Relaxed structures: Ga5AlP6

One point defect at a time was put into Ga5AlP6: Ga-on-P antisite (site 2 of 6); P-on-Ga antisite (site 2 of 5). The perfect cell has 36 atoms. Its lattice was held, and the atoms relaxed.

Ga5AlP6 (P3m1), relaxed in PBE (Quantum ESPRESSO):
{"group": "P3m1", "cell": {"a": 3.88, "c": 19.179}, "sites": [["Al", "1a", 0, 0, 0.4997], ["Ga", "1a", 0, 0, 0.1667], ["Ga", "1a", 0, 0, 0.8333], ["Ga", "1c", "2/3", "1/3", 0.3335], ["Ga", "1c", "2/3", "1/3", 0.6667], ["Ga", "1c", "2/3", "1/3", 0], ["P", "1a", 0, 0, 0.2914], ["P", "1a", 0, 0, 0.6243], ["P", "1a", 0, 0, 0.958], ["P", "1c", "2/3", "1/3", 0.1247], ["P", "1c", "2/3", "1/3", 0.4583], ["P", "1c", "2/3", "1/3", 0.7914]]}

A neutral Ga-on-P antisite (site 2 of 6) in Ga5AlP6 (P3m1), 36-atom cell, spin-polarized, relaxed in PBE (Quantum ESPRESSO):
{"group": "P31m", "cell": {"a": 6.721, "c": 19.179}, "sites": [["Al", "3c", 0, 0.3319, 0.5007], ["Ga", "1a", 0, 0, 0.1193], ["Ga", "1a", 0, 0, 0.334], ["Ga", "1a", 0, 0, 0.6674], ["Ga", "1a", 0, 0, 0.9942], ["Ga", "2b", "1/3", "2/3", 0.337], ["Ga", "2b", "1/3", "2/3", 0.6654], ["Ga", "2b", "1/3", "2/3", 0.9983], ["Ga", "3c", 0, 0.3363, 0.8311], ["Ga", "3c", 0, 0.3388, 0.1707], ["P", "1a", 0, 0, 0.4586], ["P", "1a", 0, 0, 0.7914], ["P", "2b", "1/3", "2/3", 0.1245], ["P", "2b", "1/3", "2/3", 0.4608], ["P", "2b", "1/3", "2/3", 0.7891], ["P", "3c", 0, 0.3321, 0.6245], ["P", "3c", 0, 0.336, 0.9551], ["P", "3c", 0, 0.3367, 0.2943]]}

A neutral P-on-Ga antisite (site 2 of 5) in Ga5AlP6 (P3m1), 36-atom cell, relaxed in PBE (Quantum ESPRESSO):
{"group": "P31m", "cell": {"a": 6.721, "c": 19.179}, "sites": [["Al", "3c", 0, 0.3327, 0.4996], ["Ga", "1a", 0, 0, 0.3328], ["Ga", "1a", 0, 0, 0.6665], ["Ga", "2b", "1/3", "2/3", 0.0006], ["Ga", "2b", "1/3", "2/3", 0.3344], ["Ga", "2b", "1/3", "2/3", 0.6661], ["Ga", "3c", 0, 0.3344, 0.832], ["Ga", "3c", 0, 0.3345, 0.1678], ["P", "1a", 0, 0, 0.1291], ["P", "1a", 0, 0, 0.4578], ["P", "1a", 0, 0, 0.7911], ["P", "1a", 0, 0, 0.999], ["P", "2b", "1/3", "2/3", 0.125], ["P", "2b", "1/3", "2/3", 0.4589], ["P", "2b", "1/3", "2/3", 0.7907], ["P", "3c", 0, 0.3331, 0.6242], ["P", "3c", 0, 0.3347, 0.2922], ["P", "3c", 0, 0.3361, 0.9564]]}
